Relaxed structures: Si5C3Ge2

One point defect at a time was put into Si5C3Ge2: Si vacancy (site 2 of 3); Ge-on-Si antisite (site 3 of 3). The perfect cell has 30 atoms. Its lattice was held, and the atoms relaxed.

Si5C3Ge2 (Cm), relaxed in PBEsol (GPAW):
{"group": "Cm", "cell": {"a": 5.926, "b": 17.127, "c": 3.262, "beta": 123.4}, "sites": [["C", "2a", 0.4957, 0.5, 0.9957], ["C", "4b", 0.0079, 0.2041, 0.0078], ["Ge", "4b", 0.0096, 0.3923, 0.0097], ["Si", "2a", 0.2924, 0.5, 0.2924], ["Si", "4b", 0.1714, 0.1007, 0.1714], ["Si", "4b", 0.2921, 0.2821, 0.2919]]}

A neutral Si vacancy (site 2 of 3) in Si5C3Ge2 (Cm), 30-atom cell, relaxed in PBEsol (GPAW):
29
Lattice="-3.2623 0 -4.9473 -6.5246 0 4.9473 1.6312 8.5633 2.4737" pbc="T T T"
Ge -5.118 1.763 -2.416
C -1.601 5.023 -2.425
C -1.592 8.51 -2.342
Si -3.273 4.761 -1.387
Si -3.223 1.651 -0.975
Si -6.974 1.664 -0.912
C -6.623 3.424 -0.064
C -3.198 3.358 -0.074
Ge -3.324 6.661 -0.01
C 0.034 3.379 0.068
Ge 0.038 6.637 0.063
Si -4.916 0.348 1.019
Ge -4.914 3.215 1.107
Si -1.64 3.603 1.074
Si -8.129 3.67 1.122
Si -4.931 6.73 1.73
Si -8.072 6.796 1.719
Si -1.677 6.797 1.674
Ge -7.89 1.777 2.519
C -4.912 4.917 2.53
C -1.648 5.005 2.466
C -4.918 8.528 2.516
C -1.636 8.547 2.496
Si -0.019 8.537 3.535
Si -6.505 4.731 3.615
Si -3.278 4.81 3.566
Si -6.474 8.489 3.616
Si -6.153 1.64 4.136
Ge -3.245 6.88 4.866

A neutral Ge-on-Si antisite (site 3 of 3) in Si5C3Ge2 (Cm), 30-atom cell, relaxed in PBEsol (GPAW):
30
Lattice="-3.2623 0 -4.9473 -6.5246 0 4.9473 1.6312 8.5633 2.4737" pbc="T T T"
Ge -4.888 1.847 -2.539
Ge -1.646 1.912 -2.482
Si -3.264 4.83 -1.452
Si -6.504 1.723 -0.859
Si -3.288 1.731 -0.835
Ge -3.257 6.717 -0.065
C -6.473 0 -0.008
C -3.265 0 0.016
C -0.047 0 -0.013
C -6.522 3.489 -0.038
C -3.268 3.504 -0.036
Ge -0.015 6.651 -0.008
Si -4.879 0 1.031
Si -1.645 0 1.019
Si -8.155 3.747 1.016
Si -4.894 3.735 1.033
Si -1.632 3.733 1.022
Ge -8.154 0 1.103
Si -4.873 6.84 1.615
Si -1.657 6.832 1.639
Ge -4.884 1.844 2.428
C -8.153 5.075 2.431
C -4.891 5.075 2.435
C -1.637 5.06 2.437
Si -6.524 4.817 3.489
Si -3.263 4.829 3.506
Si -6.52 1.722 4.089
C -6.522 3.488 4.904
Ge -3.253 6.719 4.902
Si -4.888 6.841 6.563
